Relaxed structures: LaLuCu2O2Se2

One point defect at a time was put into LaLuCu2O2Se2: O vacancy; La vacancy; Cu-on-Lu antisite. The perfect cell has 32 atoms. Its lattice was held, and the atoms relaxed.

LaLuCu2O2Se2 (P4mm), relaxed in PBEsol:
{"group": "P4mm", "cell": {"a": 3.904, "c": 8.593}, "sites": [["Cu", "2c", 0, 0.5, 0.3681], ["La", "1a", 0, 0, 0.0021], ["Lu", "1b", 0.5, 0.5, 0.7321], ["O", "2c", 0, 0.5, 0.849], ["Se", "1a", 0, 0, 0.5429], ["Se", "1b", 0.5, 0.5, 0.1885]]}

LaLuCu2O2Se2 (P4mm), relaxed in r2SCAN+D3(BJ)-ATM:
{"group": "P4mm", "cell": {"a": 3.92, "c": 8.709}, "sites": [["Cu", "2c", 0, 0.5, 0.3689], ["La", "1a", 0, 0, 0.0003], ["Lu", "1b", 0.5, 0.5, 0.733], ["O", "2c", 0, 0.5, 0.8484], ["Se", "1a", 0, 0, 0.5422], ["Se", "1b", 0.5, 0.5, 0.1897]]}

A neutral O vacancy in LaLuCu2O2Se2 (P4mm), 32-atom cell, relaxed in r2SCAN:
{"group": "Imm2", "cell": {"a": 7.865, "b": 7.865, "c": 17.547}, "sites": [["Cu", "2a", 0, 0, 0.3174], ["Cu", "2a", 0, 0, 0.816], ["Cu", "2b", 0, 0.5, 0.313], ["Cu", "2b", 0, 0.5, 0.8165], ["Cu", "8e", 0.2466, 0.2516, 0.3153], ["La", "4d", 0, 0.2503, 0.5002], ["La", "4d", 0, 0.2512, 0.999], ["Lu", "4c", 0.2438, 0.5, 0.6352], ["Lu", "4c", 0.2485, 0.5, 0.1327], ["O", "2a", 0, 0, 0.5758], ["O", "2b", 0, 0.5, 0.0763], ["O", "2b", 0, 0.5, 0.5755], ["O", "8e", 0.2471, 0.2467, 0.076], ["Se", "4c", 0.2497, 0, 0.4052], ["Se", "4c", 0.2499, 0.5, 0.4055], ["Se", "4d", 0, 0.2453, 0.2271], ["Se", "4d", 0, 0.2504, 0.7298]]}

A neutral O vacancy in LaLuCu2O2Se2 (P4mm), 32-atom cell, relaxed in PBEsol:
{"group": "Imm2", "cell": {"a": 7.808, "b": 7.808, "c": 17.185}, "sites": [["Cu", "2a", 0, 0, 0.3127], ["Cu", "2a", 0, 0, 0.8166], ["Cu", "2b", 0, 0.5, 0.3177], ["Cu", "2b", 0, 0.5, 0.8164], ["Cu", "8e", 0.2464, 0.2483, 0.3155], ["La", "4d", 0, 0.2478, 0.9973], ["La", "4d", 0, 0.2497, 0.4989], ["Lu", "4c", 0.2431, 0, 0.6367], ["Lu", "4c", 0.2484, 0, 0.134], ["O", "2a", 0, 0, 0.076], ["O", "2a", 0, 0, 0.5753], ["O", "2b", 0, 0.5, 0.5759], ["O", "8e", 0.2464, 0.2538, 0.0758], ["Se", "4c", 0.2498, 0.5, 0.9066], ["Se", "4c", 0.25, 0, 0.9059], ["Se", "4d", 0, 0.2497, 0.7292], ["Se", "4d", 0, 0.256, 0.2259]]}

A neutral O vacancy in LaLuCu2O2Se2 (P4mm), 32-atom cell, relaxed in r2SCAN+D3(BJ)-ATM:
{"group": "Imm2", "cell": {"a": 7.84, "b": 7.84, "c": 17.418}, "sites": [["Cu", "2a", 0, 0, 0.3127], ["Cu", "2a", 0, 0, 0.8162], ["Cu", "2b", 0, 0.5, 0.3173], ["Cu", "2b", 0, 0.5, 0.8158], ["Cu", "8e", 0.2467, 0.2486, 0.3151], ["La", "4d", 0, 0.2489, 0.9987], ["La", "4d", 0, 0.2497, 0.4999], ["Lu", "4c", 0.2442, 0, 0.6359], ["Lu", "4c", 0.2485, 0, 0.1334], ["O", "2a", 0, 0, 0.0765], ["O", "2a", 0, 0, 0.5757], ["O", "2b", 0, 0.5, 0.576], ["O", "8e", 0.247, 0.2534, 0.0761], ["Se", "4c", 0.2498, 0, 0.4055], ["Se", "4c", 0.2498, 0.5, 0.4053], ["Se", "4d", 0, 0.2498, 0.7294], ["Se", "4d", 0, 0.255, 0.2266]]}

A neutral La vacancy in LaLuCu2O2Se2 (P4mm), 32-atom cell, relaxed in r2SCAN:
{"group": "I4mm", "cell": {"a": 7.865, "c": 17.547}, "sites": [["Cu", "8d", 0, 0.2474, 0.3177], ["Cu", "8d", 0, 0.2487, 0.8172], ["La", "2a", 0, 0, 0.5011], ["La", "4b", 0, 0.5, 0.0039], ["Lu", "8c", 0.243, 0.243, 0.1262], ["O", "8d", 0, 0.2457, 0.5732], ["O", "8d", 0, 0.2652, 0.0798], ["Se", "2a", 0, 0, 0.231], ["Se", "2a", 0, 0, 0.7329], ["Se", "4b", 0, 0.5, 0.2348], ["Se", "8c", 0.249, 0.249, 0.9006]]}

A neutral La vacancy in LaLuCu2O2Se2 (P4mm), 32-atom cell, relaxed in PBEsol:
{"group": "I4mm", "cell": {"a": 7.808, "c": 17.185}, "sites": [["Cu", "8d", 0, 0.2475, 0.3181], ["Cu", "8d", 0, 0.2492, 0.8167], ["La", "2a", 0, 0, 0.4994], ["La", "4b", 0, 0.5, 0.0028], ["Lu", "8c", 0.2436, 0.2436, 0.1277], ["O", "8d", 0, 0.2457, 0.5732], ["O", "8d", 0, 0.2644, 0.0794], ["Se", "2a", 0, 0, 0.2301], ["Se", "2a", 0, 0, 0.7313], ["Se", "4b", 0, 0.5, 0.2332], ["Se", "8c", 0.2479, 0.2479, 0.902]]}

A neutral La vacancy in LaLuCu2O2Se2 (P4mm), 32-atom cell, relaxed in r2SCAN+D3(BJ)-ATM:
{"group": "I4mm", "cell": {"a": 7.84, "c": 17.418}, "sites": [["Cu", "8d", 0, 0.2476, 0.3177], ["Cu", "8d", 0, 0.2485, 0.8168], ["La", "2a", 0, 0, 0.5008], ["La", "4b", 0, 0.5, 0.0034], ["Lu", "8c", 0.243, 0.243, 0.127], ["O", "8d", 0, 0.2458, 0.5736], ["O", "8d", 0, 0.2644, 0.0796], ["Se", "2a", 0, 0, 0.2307], ["Se", "2a", 0, 0, 0.732], ["Se", "4b", 0, 0.5, 0.2341], ["Se", "8c", 0.2485, 0.2485, 0.901]]}

A neutral Cu-on-Lu antisite in LaLuCu2O2Se2 (P4mm), 32-atom cell, spin-polarized, relaxed in r2SCAN:
{"group": "I4mm", "cell": {"a": 7.865, "c": 17.547}, "sites": [["Cu", "2a", 0, 0, 0.3413], ["Cu", "8d", 0, 0.2449, 0.0675], ["Cu", "8d", 0, 0.2515, 0.565], ["La", "8c", 0.2489, 0.2489, 0.7524], ["Lu", "2a", 0, 0, 0.8862], ["Lu", "4b", 0, 0.5, 0.3844], ["O", "8d", 0, 0.2495, 0.8279], ["O", "8d", 0, 0.2515, 0.3252], ["Se", "2a", 0, 0, 0.1585], ["Se", "2a", 0, 0, 0.6532], ["Se", "4b", 0, 0.5, 0.1547], ["Se", "8c", 0.2474, 0.2474, 0.9827]]}

A neutral Cu-on-Lu antisite in LaLuCu2O2Se2 (P4mm), 32-atom cell, spin-polarized, relaxed in PBEsol:
{"group": "I4mm", "cell": {"a": 7.808, "c": 17.185}, "sites": [["Cu", "2a", 0, 0, 0.3399], ["Cu", "8d", 0, 0.2451, 0.0667], ["Cu", "8d", 0, 0.2517, 0.5666], ["La", "8c", 0.2489, 0.2489, 0.7514], ["Lu", "2a", 0, 0, 0.8876], ["Lu", "4b", 0, 0.5, 0.3858], ["O", "8d", 0, 0.2491, 0.828], ["O", "8d", 0, 0.2531, 0.325], ["Se", "2a", 0, 0, 0.1585], ["Se", "2a", 0, 0, 0.6545], ["Se", "4b", 0, 0.5, 0.1553], ["Se", "8c", 0.2494, 0.2494, 0.9817]]}

A neutral Cu-on-Lu antisite in LaLuCu2O2Se2 (P4mm), 32-atom cell, spin-polarized, relaxed in r2SCAN+D3(BJ)-ATM:
{"group": "I4mm", "cell": {"a": 7.84, "c": 17.418}, "sites": [["Cu", "2a", 0, 0, 0.3421], ["Cu", "8d", 0, 0.2451, 0.067], ["Cu", "8d", 0, 0.2513, 0.565], ["La", "8c", 0.2489, 0.2489, 0.7521], ["Lu", "2a", 0, 0, 0.8869], ["Lu", "4b", 0, 0.5, 0.3853], ["O", "8d", 0, 0.2495, 0.8281], ["O", "8d", 0, 0.2514, 0.3256], ["Se", "2a", 0, 0, 0.1583], ["Se", "2a", 0, 0, 0.6534], ["Se", "4b", 0, 0.5, 0.1547], ["Se", "8c", 0.2479, 0.2479, 0.982]]}
